Relaxed structures: Pt6PdSn

One point defect at a time was put into Pt6PdSn: Pd vacancy; Pt vacancy (next to 4 Pd and 8 Pt). The perfect cell has 32 atoms. Its lattice was held, and the atoms relaxed.

Pt6PdSn (P4/mmm), relaxed in r2SCAN:
{"group": "P4/mmm", "cell": {"a": 3.995, "c": 7.875}, "sites": [["Pd", "1a", 0, 0, 0], ["Pt", "1c", 0.5, 0.5, 0], ["Pt", "1d", 0.5, 0.5, 0.5], ["Pt", "4i", 0, 0.5, 0.2482], ["Sn", "1b", 0, 0, 0.5]]}

Pt6PdSn (P4/mmm), relaxed in PBEsol:
{"group": "P4/mmm", "cell": {"a": 3.968, "c": 7.852}, "sites": [["Pd", "1a", 0, 0, 0], ["Pt", "1c", 0.5, 0.5, 0], ["Pt", "1d", 0.5, 0.5, 0.5], ["Pt", "4i", 0, 0.5, 0.2472], ["Sn", "1b", 0, 0, 0.5]]}

A neutral Pd vacancy in Pt6PdSn (P4/mmm), 32-atom cell, relaxed in r2SCAN:
{"group": "I4/mmm", "cell": {"a": 7.99, "c": 15.75}, "sites": [["Pd", "2b", 0, 0, 0.5], ["Pd", "4c", 0, 0.5, 0], ["Pt", "8f", 0.25, 0.25, 0.25], ["Pt", "8h", 0.2478, 0.2478, 0], ["Pt", "16n", 0, 0.2433, 0.1202], ["Pt", "16n", 0, 0.2532, 0.3759], ["Sn", "4d", 0, 0.5, 0.25], ["Sn", "4e", 0, 0, 0.2505]]}

A neutral Pd vacancy in Pt6PdSn (P4/mmm), 32-atom cell, relaxed in PBEsol:
{"group": "I4/mmm", "cell": {"a": 7.936, "c": 15.703}, "sites": [["Pd", "2b", 0, 0, 0.5], ["Pd", "4c", 0, 0.5, 0], ["Pt", "8f", 0.25, 0.25, 0.25], ["Pt", "8h", 0.2481, 0.2481, 0], ["Pt", "16n", 0, 0.2439, 0.1198], ["Pt", "16n", 0, 0.2527, 0.3765], ["Sn", "4d", 0, 0.5, 0.25], ["Sn", "4e", 0, 0, 0.2502]]}

A neutral Pt vacancy (next to 4 Pd and 8 Pt) in Pt6PdSn (P4/mmm), 32-atom cell, relaxed in r2SCAN:
{"group": "I4/mmm", "cell": {"a": 7.99, "c": 15.75}, "sites": [["Pd", "8h", 0.2417, 0.2417, 0], ["Pt", "2b", 0, 0, 0.5], ["Pt", "4c", 0, 0.5, 0], ["Pt", "4d", 0, 0.5, 0.25], ["Pt", "4e", 0, 0, 0.2513], ["Pt", "16n", 0, 0.2464, 0.124], ["Pt", "16n", 0, 0.251, 0.378], ["Sn", "8f", 0.25, 0.25, 0.25]]}

A neutral Pt vacancy (next to 4 Pd and 8 Pt) in Pt6PdSn (P4/mmm), 32-atom cell, relaxed in PBEsol:
{"group": "I4/mmm", "cell": {"a": 7.936, "c": 15.703}, "sites": [["Pd", "8h", 0.2427, 0.2427, 0], ["Pt", "2b", 0, 0, 0.5], ["Pt", "4c", 0, 0.5, 0], ["Pt", "4d", 0, 0.5, 0.25], ["Pt", "4e", 0, 0, 0.2508], ["Pt", "16n", 0, 0.2465, 0.1232], ["Pt", "16n", 0, 0.2508, 0.3782], ["Sn", "8f", 0.25, 0.25, 0.25]]}
